Relaxed structures: Hf2BN

One point defect at a time was put into Hf2BN: Hf vacancy (7-fold site); Hf vacancy (5-fold site). The perfect cell has 32 atoms. Its lattice was held, and the atoms relaxed.

Hf2BN (Cmcm), relaxed in r2SCAN:
{"group": "Cmcm", "cell": {"a": 3.336, "b": 18.519, "c": 3.179}, "sites": [["B", "4c", 0, 0.4748, 0.25], ["Hf", "4c", 0, 0.0721, 0.25], ["Hf", "4c", 0, 0.3083, 0.25], ["N", "4c", 0, 0.1909, 0.25]]}

Hf2BN (Cmcm), relaxed in PBEsol:
{"group": "Cmcm", "cell": {"a": 3.309, "b": 18.512, "c": 3.156}, "sites": [["B", "4c", 0, 0.4753, 0.25], ["Hf", "4c", 0, 0.0723, 0.25], ["Hf", "4c", 0, 0.3077, 0.25], ["N", "4c", 0, 0.1903, 0.25]]}

A neutral Hf vacancy (7-fold site) in Hf2BN (Cmcm), 32-atom cell, relaxed in r2SCAN:
31
Lattice="-6.6719 0 0 3.3359 0 -6.3588 1.668 -9.2593 3.1794" pbc="T T T"
B -1.668 -0.483 -5.564
B 1.668 -0.494 -5.564
Hf 0.041 -5.733 -4.009
Hf 3.293 -5.728 -4.01
N 0 -3.584 -3.978
N 3.338 -3.569 -3.969
Hf -0.002 -1.34 -3.961
Hf -3.333 -1.3 -3.934
Hf -1.671 -7.95 -2.429
N -1.668 -5.739 -2.357
N 1.668 -5.739 -2.412
Hf -1.666 -3.532 -2.37
Hf 1.666 -3.532 -2.399
B -4.956 -0.403 -2.383
B -1.716 -0.403 -2.386
Hf 1.671 -7.95 -2.34
B 0.015 -8.794 -0.813
B 3.325 -8.799 -0.81
Hf -3.293 -5.728 -0.759
Hf -0.041 -5.733 -0.76
N -3.338 -3.569 -0.8
N 0 -3.584 -0.791
Hf -3.339 -1.3 -0.835
Hf 0.002 -1.34 -0.808
Hf 1.668 -7.951 0.795
N -5.004 -5.746 0.795
N -1.668 -5.664 0.795
Hf -5.004 -3.516 0.795
Hf -1.668 -3.439 0.795
B -3.351 -8.794 2.402
B 0.011 -8.799 2.4

A neutral Hf vacancy (7-fold site) in Hf2BN (Cmcm), 32-atom cell, relaxed in PBEsol:
31
Lattice="-6.6176 0 0 3.3088 0 -6.3127 1.6544 -9.2559 3.1564" pbc="T T T"
B -1.654 -0.463 -5.524
B 1.654 -0.475 -5.524
Hf 0.04 -5.724 -3.979
Hf 3.267 -5.719 -3.982
N 0 -3.563 -3.949
N 3.31 -3.548 -3.942
Hf -3.305 -1.309 -3.91
Hf -0.002 -1.342 -3.933
Hf -1.657 -7.934 -2.408
N 1.656 -5.744 -2.386
Hf -1.653 -3.557 -2.354
Hf 1.653 -3.557 -2.38
B -4.914 -0.39 -2.366
B -1.704 -0.39 -2.368
Hf 1.657 -7.934 -2.326
N -1.656 -5.744 -2.349
B 0.015 -8.796 -0.806
B 3.297 -8.802 -0.804
Hf -3.267 -5.719 -0.753
Hf -0.04 -5.724 -0.756
N 0 -3.563 -0.786
N -3.31 -3.548 -0.793
Hf -3.312 -1.309 -0.825
Hf 0.002 -1.342 -0.802
Hf 1.654 -7.936 0.789
N -4.963 -5.75 0.789
N -1.654 -5.684 0.789
Hf -4.963 -3.544 0.789
Hf -1.654 -3.472 0.789
B -3.324 -8.796 2.384
B 0.012 -8.802 2.383

A neutral Hf vacancy (5-fold site) in Hf2BN (Cmcm), 32-atom cell, relaxed in r2SCAN:
31
Lattice="-6.6719 0 0 3.3359 0 -6.3588 1.668 -9.2593 3.1794" pbc="T T T"
B -1.668 -0.503 -5.564
B 1.668 -0.394 -5.564
Hf 0.034 -5.668 -4.01
Hf 3.304 -5.69 -4.002
Hf -3.358 -1.357 -4.006
Hf 0.022 -1.351 -4.003
N -3.24 -3.519 -3.916
N -0.095 -3.515 -3.916
Hf 1.671 -3.533 -2.509
Hf -1.653 -7.91 -2.39
Hf 1.653 -7.91 -2.379
N -1.663 -5.691 -2.361
N 1.663 -5.691 -2.408
B -5.009 -0.535 -2.387
B -1.663 -0.535 -2.382
Hf -1.671 -3.533 -2.261
N -3.432 -3.519 -0.853
N 0.095 -3.515 -0.853
B -0.002 -8.831 -0.791
B 3.338 -8.758 -0.796
Hf -3.304 -5.69 -0.767
Hf -0.034 -5.668 -0.759
Hf -3.314 -1.357 -0.763
Hf -0.022 -1.351 -0.766
Hf -1.668 -7.988 0.795
Hf 1.668 -7.938 0.795
N -1.668 -5.779 0.795
N -5.004 -5.712 0.795
Hf -5.004 -3.553 0.795
B -3.334 -8.831 2.381
B -0.002 -8.758 2.385

A neutral Hf vacancy (5-fold site) in Hf2BN (Cmcm), 32-atom cell, relaxed in PBEsol:
31
Lattice="-6.6176 0 0 3.3088 0 -6.3127 1.6544 -9.2559 3.1564" pbc="T T T"
B -1.654 -0.488 -5.524
B 1.654 -0.387 -5.524
Hf 3.281 -5.666 -3.968
Hf 0.03 -5.647 -3.975
Hf -3.328 -1.366 -3.976
Hf 0.019 -1.36 -3.973
N -3.226 -3.513 -3.898
N -0.083 -3.51 -3.897
Hf 1.657 -3.536 -2.486
Hf -1.64 -7.905 -2.374
Hf 1.64 -7.905 -2.361
N 1.65 -5.702 -2.385
B -4.968 -0.521 -2.37
B -1.65 -0.521 -2.364
N -1.65 -5.702 -2.349
Hf -1.657 -3.536 -2.249
B -0.002 -8.84 -0.785
B 3.311 -8.775 -0.787
Hf -3.281 -5.666 -0.766
Hf -0.03 -5.647 -0.759
N -3.392 -3.513 -0.837
N 0.083 -3.51 -0.837
Hf -3.289 -1.366 -0.759
Hf -0.019 -1.36 -0.761
Hf -1.654 -7.976 0.789
Hf 1.654 -7.931 0.789
N -1.654 -5.789 0.789
N -4.963 -5.722 0.789
Hf -4.963 -3.557 0.789
B -3.307 -8.84 2.363
B -0.002 -8.775 2.366
